Relaxed structures: MgCr2O4

In MgCr2O4, one O atom in 24 (next to 3 Cr and 2 Mg) was replaced by F or S. All runs used one cell of 42 atoms, in which the atoms and the lattice relaxed.

MgCr2O4 (Cmcm), spin-polarized, not the ground state, relaxed in r2SCAN:
{"group": "Cmcm", "cell": {"a": 2.874, "b": 9.492, "c": 9.668}, "sites": [["Cr", "8f", 0, 0.3666, 0.072], ["Mg", "4c", 0, 0.1111, 0.25], ["O", "4a", 0, 0, 0], ["O", "4c", 0, 0.4622, 0.25], ["O", "8f", 0, 0.2696, 0.6136]]}

MgCr2O4 (Cmcm), spin-polarized, not the ground state, relaxed in PBEsol:
{"group": "Cmcm", "cell": {"a": 2.871, "b": 9.449, "c": 9.619}, "sites": [["Cr", "8f", 0, 0.3663, 0.0723], ["Mg", "4c", 0, 0.1112, 0.25], ["O", "4a", 0, 0, 0], ["O", "4c", 0, 0.4616, 0.25], ["O", "8f", 0, 0.2689, 0.6131]]}

MgCr2O4 (Cmcm), spin-polarized, not the ground state, relaxed in r2SCAN+rVV10:
{"group": "Cmcm", "cell": {"a": 2.867, "b": 9.47, "c": 9.64}, "sites": [["Cr", "8f", 0, 0.3666, 0.0721], ["Mg", "4c", 0, 0.1116, 0.25], ["O", "4a", 0, 0, 0], ["O", "4c", 0, 0.4623, 0.25], ["O", "8f", 0, 0.2699, 0.6139]]}

MgCr2O4 (Cmcm), spin-polarized, not the ground state, relaxed in B3LYP:
{"group": "Cmcm", "cell": {"a": 2.892, "b": 9.559, "c": 9.745}, "sites": [["Cr", "8f", 0, 0.3667, 0.072], ["Mg", "4c", 0, 0.1099, 0.25], ["O", "4a", 0, 0, 0], ["O", "4c", 0, 0.4626, 0.25], ["O", "8f", 0, 0.269, 0.6128]]}

F substituting for O (next to 3 Cr and 2 Mg) in MgCr2O4 (Cmcm), 1 in 24, spin-polarized, not the ground state, relaxed in r2SCAN:
42
Lattice="4.3128 4.7557 0.0057 -4.3128 4.7557 0.0057 0 0.0115 9.6833" pbc="T T T"
O 1.438 4.783 0.068
Cr -2.875 3.489 0.682
Cr 0.006 3.487 0.701
Cr 2.869 3.487 0.701
O -1.439 2.179 1.102
O 1.438 2.169 1.103
O 0.001 6.935 1.107
Mg 1.438 5.789 2.319
O -2.875 4.413 2.391
O -0.013 4.396 2.426
O 2.889 4.396 2.426
Mg -0.009 1.09 2.46
Mg -1.429 5.846 2.466
O -1.454 2.192 3.75
O 1.438 2.181 3.739
O 0.017 6.948 3.755
Cr -2.875 3.529 4.06
Cr -0.001 3.491 4.157
Cr 2.876 3.491 4.157
O 0 0.015 4.795
O -1.438 4.771 4.801
O 1.438 4.737 4.906
Cr -2.875 6.009 5.535
Cr -0.052 5.98 5.514
Cr 2.927 5.98 5.514
O -0.006 2.563 5.941
O -1.432 7.319 5.947
F 1.438 7.347 5.977
Mg 1.438 3.703 7.114
O -2.875 5.104 7.259
O 0.02 5.139 7.261
O 2.855 5.139 7.261
Mg -1.392 3.78 7.532
Mg -0.046 8.535 7.538
O 0 2.585 8.59
O -1.438 7.341 8.596
O 1.438 7.342 8.568
Cr -2.875 6.044 8.992
Cr 0.005 6.027 9.004
Cr 2.871 6.027 9.004
O -1.435 4.728 9.603
O -0.002 9.484 9.609

F substituting for O (next to 3 Cr and 2 Mg) in MgCr2O4 (Cmcm), 1 in 24, spin-polarized, not the ground state, relaxed in PBEsol:
42
Lattice="4.3043 4.732 0.0036 -4.3043 4.732 0.0036 0 0.0074 9.6341" pbc="T T T"
O 1.435 4.766 0.08
Cr -2.87 3.468 0.68
Cr 0.006 3.467 0.698
Cr 2.864 3.467 0.698
O -1.435 2.174 1.092
O 1.435 2.165 1.092
O 0 6.906 1.095
Mg 1.435 5.755 2.298
Mg -0.009 1.091 2.445
O -2.87 4.386 2.374
O -0.018 4.367 2.415
O 2.887 4.367 2.415
Mg -1.426 5.823 2.448
O -1.454 2.187 3.735
O 1.435 2.174 3.725
O 0.02 6.919 3.738
Cr -2.87 3.507 4.029
Cr -0.006 3.469 4.134
Cr 2.875 3.469 4.134
O -0.006 0.016 4.776
O -1.428 4.748 4.78
O 1.435 4.709 4.884
Cr -0.051 5.947 5.48
Cr 2.92 5.947 5.48
Cr -2.87 5.978 5.508
O -0.008 2.543 5.905
O -1.427 7.275 5.909
F 1.435 7.324 5.963
Mg 1.435 3.678 7.074
O -2.87 5.086 7.219
O 0.021 5.114 7.221
O 2.849 5.114 7.221
Mg -1.393 3.749 7.477
Mg -0.042 8.481 7.481
O 0.002 2.56 8.55
O 1.435 7.292 8.532
O -1.437 7.292 8.554
Cr -2.87 6.01 8.942
Cr 0.002 5.995 8.951
Cr 2.867 5.995 8.951
O -1.433 4.696 9.55
O -0.002 9.428 9.553

F substituting for O (next to 3 Cr and 2 Mg) in MgCr2O4 (Cmcm), 1 in 24, spin-polarized, not the ground state, relaxed in r2SCAN+rVV10:
42
Lattice="4.299 4.7431 0.0036 -4.299 4.7431 0.0036 0 0.0073 9.6497" pbc="T T T"
O 1.433 4.762 0.049
Cr -2.866 3.476 0.678
Cr 0.006 3.478 0.697
Cr 2.86 3.478 0.697
O -1.434 2.169 1.101
O 1.433 2.159 1.102
O 0.001 6.913 1.104
Mg 1.433 5.782 2.34
Mg -0.008 1.092 2.438
O -2.866 4.401 2.383
O -0.014 4.386 2.416
O 2.88 4.386 2.416
Mg -1.425 5.835 2.442
O -1.453 2.184 3.733
O 1.433 2.172 3.724
O 0.02 6.927 3.737
Cr -2.866 3.523 4.047
Cr -0.001 3.482 4.141
Cr 2.867 3.482 4.141
O 0.001 0.013 4.787
O -1.434 4.756 4.791
O 1.433 4.732 4.869
Cr -2.866 5.996 5.516
Cr -0.049 5.962 5.492
Cr 2.915 5.962 5.492
O -0.01 2.562 5.926
O -1.423 7.305 5.93
F 1.433 7.331 5.959
Mg 1.433 3.679 7.125
O -2.866 5.084 7.231
O 0.021 5.121 7.231
O 2.845 5.121 7.231
Mg -1.386 3.754 7.479
Mg -0.047 8.497 7.483
O 1.433 7.319 8.53
O 0.003 2.575 8.556
O -1.436 7.318 8.559
Cr -2.866 6.018 8.959
Cr 0.004 6.005 8.968
Cr 2.862 6.005 8.968
O -1.431 4.712 9.574
O -0.002 9.455 9.578

S substituting for O (next to 3 Cr and 2 Mg) in MgCr2O4 (Cmcm), 1 in 24, spin-polarized, not the ground state, relaxed in r2SCAN:
42
Lattice="4.3616 4.7904 0.0233 -4.3616 4.7904 0.0233 0 0.0472 9.8516" pbc="T T T"
O 1.454 4.828 0.139
Cr -2.908 3.518 0.736
Cr 0.004 3.492 0.746
Cr 2.903 3.492 0.746
O -1.457 2.208 1.125
O 1.454 2.233 1.107
O 0.003 6.998 1.148
Mg 1.454 5.792 2.278
O -2.908 4.478 2.382
O 0.003 4.41 2.464
O 2.904 4.41 2.464
Mg -0.021 1.037 2.642
Mg -1.433 5.827 2.665
O -1.434 2.214 3.799
O 1.454 2.212 3.786
O -0.02 7.004 3.822
Cr -2.908 3.535 4.085
Cr 0.005 3.505 4.208
Cr 2.902 3.505 4.208
O -0.001 0.052 4.696
O -1.453 4.842 4.719
O 1.454 4.742 5.034
Cr -2.908 6.043 5.611
Cr -0.086 6.039 5.637
Cr 2.993 6.039 5.637
O 0.069 2.538 5.978
O -1.523 7.329 6.002
S 1.454 7.557 6.23
Mg 1.454 3.807 7.055
O 0.005 5.183 7.421
O 2.902 5.183 7.421
O -2.908 5.288 7.456
Mg -1.43 3.926 7.846
Mg -0.024 8.716 7.869
O -0.035 2.624 8.783
O -1.419 7.414 8.806
O 1.454 7.401 8.879
Cr 0.008 6.105 9.199
Cr 2.899 6.105 9.199
Cr -2.908 6.184 9.179
O -1.456 4.802 9.779
O 0.002 9.592 9.802

S substituting for O (next to 3 Cr and 2 Mg) in MgCr2O4 (Cmcm), 1 in 24, spin-polarized, not the ground state, relaxed in PBEsol:
42
Lattice="4.354 4.7651 0.0241 -4.354 4.7651 0.0241 0 0.0489 9.8008" pbc="T T T"
O 1.451 4.809 0.151
Cr -2.903 3.495 0.733
Cr 0.005 3.47 0.747
Cr 2.897 3.47 0.747
O -1.453 2.205 1.114
O 1.451 2.224 1.098
O 0.002 6.97 1.138
Mg 1.451 5.766 2.272
O -2.903 4.45 2.364
O 0.003 4.381 2.453
O 2.9 4.381 2.453
Mg -0.02 1.036 2.625
Mg -1.432 5.802 2.649
O -1.433 2.21 3.786
O 1.451 2.21 3.775
O -0.019 6.975 3.81
Cr -2.903 3.514 4.061
Cr 0.005 3.487 4.187
Cr 2.898 3.487 4.187
O 0.002 0.055 4.662
O -1.454 4.82 4.686
O 1.451 4.717 5.016
Cr -2.903 6.013 5.59
Cr -0.086 6.013 5.615
Cr 2.988 6.013 5.615
O 0.065 2.521 5.949
O -1.516 7.286 5.973
S 1.451 7.511 6.186
Mg 1.451 3.787 7.027
O 0.008 5.168 7.386
O 2.895 5.168 7.386
O -2.903 5.261 7.412
Mg -1.425 3.901 7.803
Mg -0.026 8.666 7.827
O -0.029 2.604 8.742
O -1.423 7.369 8.766
O 1.451 7.352 8.83
Cr -2.903 6.153 9.131
Cr 0.007 6.076 9.15
Cr 2.896 6.076 9.15
O -1.454 4.776 9.728
O 0.003 9.542 9.752

S substituting for O (next to 3 Cr and 2 Mg) in MgCr2O4 (Cmcm), 1 in 24, spin-polarized, not the ground state, relaxed in r2SCAN+rVV10:
42
Lattice="4.3484 4.7777 0.0244 -4.3484 4.7777 0.0244 0 0.0495 9.8153" pbc="T T T"
O 1.449 4.811 0.127
Cr -2.899 3.505 0.735
Cr 0.006 3.486 0.744
Cr 2.893 3.486 0.744
O -1.449 2.198 1.125
O 1.449 2.221 1.111
O -0.001 6.976 1.15
Mg 1.449 5.795 2.319
O -2.899 4.47 2.372
O 0.003 4.402 2.456
O 2.895 4.402 2.456
Mg -0.019 1.047 2.612
Mg -1.43 5.824 2.636
O -1.435 2.205 3.779
O 1.449 2.207 3.77
O -0.014 6.983 3.803
Cr -2.899 3.532 4.069
Cr 0.004 3.497 4.193
Cr 2.895 3.497 4.193
O 0 0.053 4.681
O -1.449 4.831 4.705
O 1.449 4.732 5.007
Cr -2.899 6.028 5.592
Cr -0.084 6.022 5.618
Cr 2.982 6.022 5.618
O 0.065 2.536 5.962
O -1.515 7.314 5.987
S 1.449 7.54 6.209
Mg 1.449 3.782 7.057
O 0.007 5.171 7.395
O 2.892 5.171 7.395
O -2.899 5.274 7.429
Mg -1.424 3.911 7.811
Mg -0.025 8.689 7.836
O -0.03 2.622 8.745
O -1.42 7.4 8.77
O 1.449 7.385 8.846
Cr -2.899 6.166 9.149
Cr 0.008 6.09 9.166
Cr 2.891 6.09 9.166
O -1.451 4.79 9.747
O 0.002 9.568 9.771

S substituting for O (next to 3 Cr and 2 Mg) in MgCr2O4 (Cmcm), 1 in 24, spin-polarized, not the ground state, relaxed in B3LYP:
42
Lattice="4.3957 4.829 0.0197 -4.3957 4.829 0.0197 0 0.0397 9.9477" pbc="T T T"
O 1.465 4.87 0.149
Cr -0.001 3.511 0.749
Cr 2.931 3.511 0.749
Cr -2.93 3.555 0.738
O -1.481 2.234 1.124
O 1.465 2.267 1.092
O 0.016 7.063 1.144
Mg 1.465 5.79 2.186
O -2.93 4.511 2.41
O 0.004 4.443 2.483
O 2.926 4.443 2.483
Mg -0.027 1.01 2.725
Mg -1.438 5.839 2.745
O 1.465 2.228 3.827
O -1.43 2.241 3.853
O -0.035 7.07 3.873
Cr -2.93 3.55 4.123
Cr 0.01 3.531 4.245
Cr 2.921 3.531 4.245
O -0.004 0.046 4.744
O -1.461 4.875 4.764
O 1.465 4.779 5.091
Cr -2.93 6.09 5.665
Cr -0.091 6.089 5.689
Cr 3.022 6.089 5.689
O 0.078 2.55 6.024
O -1.543 7.379 6.043
S 1.465 7.614 6.288
Mg 1.465 3.872 7.066
O 0.002 5.216 7.486
O 2.928 5.216 7.486
O -2.93 5.324 7.526
Mg -1.441 3.968 7.933
Mg -0.024 8.797 7.953
O -0.05 2.63 8.88
O -1.416 7.459 8.9
O 1.465 7.451 8.966
Cr 0.01 6.149 9.285
Cr 2.921 6.149 9.285
Cr -2.93 6.236 9.257
O -1.466 4.835 9.86
O 0.001 9.664 9.88

S substituting for O (next to 3 Cr and 2 Mg) in MgCr2O4 (Cmcm), 1 in 24, spin-polarized, not the ground state, relaxed in HSE06:
42
Lattice="4.3547 4.7848 0.022 -4.3547 4.7848 0.022 0 0.0445 9.834" pbc="T T T"
O 1.452 4.82 0.134
Cr -2.903 3.514 0.729
Cr 0.003 3.487 0.739
Cr 2.9 3.487 0.739
O -1.458 2.208 1.116
O 1.452 2.235 1.096
O 0.006 6.992 1.138
Mg 1.452 5.772 2.257
O -2.903 4.467 2.379
O 0.003 4.399 2.459
O 2.9 4.399 2.459
Mg -0.022 1.027 2.641
Mg -1.43 5.812 2.663
O -1.43 2.214 3.8
O 1.452 2.209 3.785
O -0.022 6.999 3.822
Cr -2.903 3.531 4.078
Cr 0.006 3.498 4.203
Cr 2.897 3.498 4.203
O -0.002 0.047 4.698
O -1.45 4.831 4.72
O 1.452 4.738 5.021
Cr -2.903 6.036 5.597
Cr -0.087 6.031 5.621
Cr 2.99 6.031 5.621
O 0.069 2.532 5.961
O -1.521 7.317 5.983
S 1.452 7.548 6.22
Mg 1.452 3.812 7.032
O 0.005 5.181 7.405
O 2.898 5.181 7.405
O -2.903 5.284 7.442
Mg -1.427 3.924 7.827
Mg -0.025 8.709 7.849
O -0.038 2.615 8.774
O -1.413 7.4 8.796
O 1.452 7.387 8.866
Cr 0.009 6.097 9.183
Cr 2.894 6.097 9.183
Cr -2.903 6.175 9.162
O -1.453 4.796 9.762
O 0.001 9.581 9.784
